Y3In3AlGaN8 (Cm)

Y3In3AlGaN8 was built from Y3In3Al2N8 (Cm; itself made from Y3ScN4 by substitution) by replacing 50% of the Al by Ga in an ordered pattern.

How was it computed?
We optimised the atoms and lattice with plane-wave LDA in VASP, keeping the symmetry. For comparison we relaxed it with the machine-learned potential SevenNet-0+D3(BJ) and r2SCAN (VASP).

Computing times, on virtual CPUs of a shared server
Method | k-points | One run
LDA (VASP) | 8×5×8 | 3.4 min on 6 CPUs
r2SCAN (VASP) | 8×5×8 | 5.9 min on 16 CPUs
SevenNet-0+D3(BJ) | n/a | under 1 s on 1 CPU
One run is the wall time to compute the 16-atom cell from scratch, at fixed geometry with those k-points, plus any analysis of its bands, orbitals and charges, which differs between methods.

A machine-learned potential finds that this structure, once disturbed, distorts and gains at least 8 meV per atom.

Where are the atoms?
The crystal is monoclinic (Cm). Its primitive cell in POSCAR format:
Y3In3AlGaN8
1.0
0 3.2556 0
-0.5075 0 5.6293
10.5282 -1.6278 -0.0323
N Ga Al Y In
8 1 1 3 3
Direct
0.5521 0.1862 0.1043
0.1822 0.0601 0.3644
0.9467 0.3446 0.8934
0.313 0.4355 0.6259
0.055 0.6817 0.11
0.6831 0.5596 0.3662
0.4485 0.8037 0.897
0.8155 0.9449 0.6311
0.0041 0.9816 0.0083
0.4985 0.5078 0.9971
0.3871 0.1296 0.7742
0.749 0.2479 0.498
0.2485 0.7484 0.497
0.1194 0.3715 0.2388
0.8765 0.6257 0.7531
0.6206 0.8712 0.2413

What is known of its stability?
At 0 K, SevenNet-0+D3(BJ) finds it unstable against strain.

What does the calculation predict?
Property | LDA | SevenNet-0+D3(BJ) | r2SCAN
Band gap (eV) | 1.19 | n/a | 1.43
Formation energy (eV/atom) | −0.948 | −0.795 | n/a
Volume per atom (Å³) | 12.06 | 12.48 | 12.62
Harmonic-mean electron mass (m_e) | 0.179 | n/a | n/a

In LDA the gap is nearly direct; the valence edge is mainly N p.